Relaxed structures: TaNbW2

Films of TaNbW2 with (001) faces were cut to different thicknesses. Each has the bulk's composition, and bare surfaces. Indices refer to the conventional cell of the ordered crystal (C2/c). The in-plane lattice was held at the bulk's, and all atoms relaxed.

The (001) surface of TaNbW2 (C2/c), 4.6 Å film, relaxed in PBE (VASP):
8
Lattice="5.608 -0.0002 0 -1.8629 5.2896 0 0 0 15.2885" pbc="T T F"
Nb -0.912 2.72 6.513
Ta 1.912 2.655 6.529
W 0.013 0.075 6.645
W 2.859 0.019 6.652
W 0.934 1.376 8.644
W 0.069 3.999 8.637
Nb 3.739 1.369 8.776
Ta 2.876 4.016 8.76

The (001) surface of TaNbW2 (C2/c), 6.9 Å film, relaxed in PBE (VASP):
12
Lattice="5.608 -0.0002 0 -1.8629 5.2896 0 0 0 17.5769" pbc="T T F"
Nb -0.897 2.697 6.46
Ta 1.88 2.666 6.49
W 2.833 0.022 6.604
W 0.048 0.056 6.59
W 0.975 1.376 8.788
Nb 3.779 1.376 8.788
W 0.043 4.021 8.788
Ta 2.847 4.021 8.788
W -0.884 2.731 10.973
W 1.901 2.697 10.987
Ta 0.069 0.087 11.087
Nb 2.846 0.056 11.117

The (001) surface of TaNbW2 (C2/c), 9.2 Å film, relaxed in PBE (VASP):
16
Lattice="5.608 -0.0002 0 -1.8629 5.2896 0 0 0 19.8654" pbc="T T F"
Nb -0.892 2.71 6.474
Ta 1.879 2.665 6.502
W 2.83 0.016 6.618
W 0.058 0.079 6.608
W 0.962 1.386 8.772
Nb 3.77 1.384 8.775
W 0.055 4.015 8.772
Ta 2.858 4.014 8.777
Ta 0.061 0.064 11.088
Nb 2.845 0.077 11.091
W -0.871 2.708 11.093
W 1.91 2.725 11.093
W 3.823 1.419 13.247
W 2.843 4.012 13.257
Ta 1.008 1.436 13.363
Nb 0.046 4.034 13.392
